Ta3CoW2Mo3 (R3)

This crystal was modelled from TaWMo (P3m1; itself made from W by substitution) by replacing 33.3% of the W by Co in an ordered pattern.

How was it computed?
PBE: plane-wave DFT (VASP), gave the structure
MACE-MPA-0: machine-learned potential, relaxed for itself

Computing times, on virtual CPUs of a shared server
Method | k-points | One run
PBE (VASP) | 6×6×6 | 3.7 min on 4 CPUs
MACE-MPA-0 | n/a | under 1 s on 1 CPU
One run is the wall time to compute the 9-atom cell from scratch, at fixed geometry with those k-points, plus any analysis of its bands, orbitals and charges, which differs between methods.

The density of states is a broadened average over interpolated bands, and can be 20% or more from the value at the Fermi level itself. The spins were started parallel, and another order may lie lower.

Where are the atoms?
data_Ta3CoW2Mo3
_symmetry_space_group_name_H-M 'R3'
_symmetry_Int_Tables_number 146
_cell_length_a 7.775
_cell_length_b 7.775
_cell_length_c 8.338
_cell_angle_alpha 90
_cell_angle_beta 90
_cell_angle_gamma 120
loop_
_atom_site_label
_atom_site_fract_x
_atom_site_fract_y
_atom_site_fract_z
Mo1 0.0027 0.334 0.2244
Ta1 0.3301 0.3288 0.1122
Co1 0 0 0.9965
W1 0 0 0.3286
W2 0 0 0.6651

What does the calculation predict?
Formation energy (eV/atom): PBE gives 0.013, MACE-MPA-0 gives 0.010
Spin moment per atom (μB): PBE gives 0.17
Volume per atom (Å³): PBE gives 16.17, MACE-MPA-0 gives 16.14
Bulk modulus (GPa): MACE-MPA-0 gives 262
Density of states within 0.4 eV of E_F (states/eV per atom): PBE gives 0.75

It has no band gap in PBE.

What is known of its stability?
At 0 K, MACE-MPA-0 finds no imaginary vibration in a supercell of 72 atoms. Its PBE energy of mixing from TaWMo and TaCoMo in the P3m1 structure is +23 meV/atom.